Relaxed structures: SiGe

In SiGe, one Ge atom in 16 was replaced by Sn or Sb. All runs used one cell of 32 atoms, in which the atoms and the lattice relaxed.

Sn substituting for Ge in SiGe (Imm2), 1 in 16, relaxed in PBE (GPAW):
32
Lattice="0 -6.9084 -6.9185 0 -6.8781 6.8882 -7.9696 -6.8933 -0.0152" pbc="T T T"
Si -2.001 -9.189 -4.716
Si -5.864 -11.481 -4.64
Ge -5.982 -15.987 -2.268
Ge -2.004 -11.626 -2.29
Ge -1.988 -9.094 -2.253
Ge -5.957 -11.589 -2.202
Ge -5.971 -9.063 -2.22
Ge -2.012 -4.696 -2.187
Si -4.001 -14.987 -1.261
Si -3.973 -12.595 -1.251
Si 0 -8.104 -1.255
Si 0 -5.703 -1.252
Si -3.968 -8.094 -1.246
Si -3.996 -5.702 -1.236
Ge -3.973 -15.037 1.199
Ge -3.99 -12.52 1.198
Sn 0 -12.491 1.231
Ge 0 -8.163 1.216
Ge -3.996 -8.144 1.214
Ge -3.979 -5.626 1.213
Ge 0 -5.634 1.207
Ge 0 -1.364 1.212
Si -5.955 -15.987 2.21
Si -5.974 -11.556 2.164
Si -5.969 -9.173 2.187
Si -2.015 -9.094 2.226
Si -1.996 -4.663 2.179
Si -2.106 -11.465 2.263
Ge -5.966 -11.611 4.614
Ge -1.999 -9.048 4.684
Si 0 -5.702 5.549
Si 0 -8.085 5.652

Sb substituting for Ge in SiGe (Imm2), 1 in 16, relaxed in PBE (GPAW):
32
Lattice="0 -6.9167 -6.9308 0 -6.8956 6.9097 -7.951 -6.9061 -0.0105" pbc="T T T"
Si -2.013 -9.196 -4.706
Si -5.837 -11.495 -4.634
Ge -5.973 -15.994 -2.259
Ge -2.009 -11.618 -2.26
Ge -5.953 -11.607 -2.195
Ge -5.944 -9.084 -2.241
Ge -1.978 -9.087 -2.248
Ge -1.998 -4.701 -2.185
Si -3.988 -15.001 -1.258
Si -3.969 -12.619 -1.24
Si -3.963 -8.095 -1.247
Si 0 -8.095 -1.245
Si -3.982 -5.713 -1.229
Si 0 -5.703 -1.229
Ge -3.97 -15.073 1.194
Ge -3.994 -12.557 1.206
Sb 0 -12.561 1.229
Ge -3.981 -8.166 1.205
Ge 0 -8.171 1.219
Ge -3.957 -5.651 1.217
Ge 0 -5.64 1.23
Ge 0 -1.454 1.171
Si -5.951 -16.022 2.217
Si -5.962 -11.567 2.208
Si -5.938 -9.186 2.214
Si -2 -9.115 2.227
Si -1.989 -4.661 2.219
Si -2.114 -11.485 2.286
Ge -5.942 -11.607 4.661
Ge -2.007 -9.074 4.68
Si 0 -5.735 5.534
Si 0 -8.116 5.637
